Relaxed structures: PtNi3

Films of PtNi3 with (010) faces were cut to different thicknesses. Each has the bulk's composition, and bare surfaces. Indices refer to the conventional cell of the ordered crystal (C2/m). On the cubic axes of the simpler crystal in which Ni and Pt aren't told apart, (010) is of the type {110}. The in-plane lattice was held at the bulk's, and all atoms relaxed.

PtNi3 (C2/m), spin-polarized, relaxed in PBEsol:
{"group": "C2/m", "cell": {"a": 8.39, "b": 2.607, "c": 4.367, "beta": 101.02}, "sites": [["Ni", "2a", 0, 0, 0], ["Ni", "4i", 0.2471, 0.5, 0.24], ["Pt", "2d", 0, 0.5, 0.5]]}

The (010) surface of PtNi3 (C2/m), 3.9 Å film, spin-polarized, relaxed in PBEsol:
12
Lattice="4.3673 0.0009 0 -1.6058 8.2346 0 0 0 15.6096" pbc="T T F"
Pt 2.184 0 6.495
Ni 0.63 2.018 6.648
Ni -0.803 4.117 6.65
Ni 2.131 6.218 6.648
Ni 0 0 7.805
Ni 2.858 2.065 7.805
Pt 1.381 4.118 7.805
Ni -0.097 6.171 7.805
Ni 0.63 2.018 8.961
Ni -0.803 4.117 8.96
Ni 2.131 6.218 8.961
Pt 2.184 0 9.114

The (010) surface of PtNi3 (C2/m), 5.2 Å film, spin-polarized, relaxed in PBEsol:
16
Lattice="4.3673 0.0009 0 -1.6058 8.2346 0 0 0 16.9144" pbc="T T F"
Pt 2.184 0 6.545
Ni -0.803 4.117 6.614
Ni 0.642 1.992 6.685
Ni 2.12 6.244 6.685
Pt 1.381 4.118 7.671
Ni 0 0 7.845
Ni 2.889 2.073 7.788
Ni -0.128 6.163 7.788
Ni 0.675 2.045 9.126
Ni -0.803 4.117 9.069
Ni 2.086 6.19 9.126
Pt 2.184 0 9.243
Ni 2.923 2.126 10.229
Ni -0.161 6.109 10.229
Ni 0 0 10.301
Pt 1.381 4.118 10.37

The (010) surface of PtNi3 (C2/m), 6.5 Å film, spin-polarized, relaxed in PBEsol:
20
Lattice="4.3673 0.0009 0 -1.6058 8.2346 0 0 0 18.2191" pbc="T T F"
Pt 2.184 0 6.53
Ni 0.638 2.009 6.698
Ni -0.803 4.117 6.666
Ni 2.124 6.226 6.698
Pt 1.381 4.118 7.714
Ni 0 0 7.81
Ni 2.88 2.088 7.802
Ni -0.119 6.148 7.802
Pt 2.184 0 9.11
Ni 0.636 2.057 9.11
Ni -0.803 4.117 9.11
Ni 2.126 6.178 9.11
Ni 0 0 10.409
Ni 2.88 2.088 10.417
Ni -0.119 6.148 10.417
Pt 1.381 4.118 10.506
Ni 0.638 2.009 11.521
Ni 2.124 6.226 11.521
Ni -0.803 4.117 11.553
Pt 2.184 0 11.689

The (010) surface of PtNi3 (C2/m), 7.8 Å film, spin-polarized, relaxed in PBEsol:
24
Lattice="4.3673 0.0009 0 -1.6058 8.2346 0 0 0 19.5239" pbc="T T F"
Pt 2.184 0 6.524
Ni 0.643 2.006 6.703
Ni -0.803 4.117 6.65
Ni 2.119 6.229 6.703
Pt 1.381 4.118 7.719
Ni 0 0 7.837
Ni 2.884 2.082 7.825
Ni -0.123 6.154 7.825
Pt 2.184 0 9.131
Ni 0.645 2.038 9.123
Ni -0.803 4.117 9.09
Ni 2.117 6.197 9.123
Ni 0 0 10.434
Ni 2.92 2.08 10.401
Pt 1.381 4.118 10.393
Ni -0.158 6.156 10.401
Ni 0.68 2.037 11.699
Ni -0.803 4.117 11.687
Ni 2.081 6.199 11.699
Pt 2.184 0 11.805
Ni 2.922 2.112 12.821
Ni -0.16 6.123 12.821
Ni 0 0 12.874
Pt 1.381 4.118 13
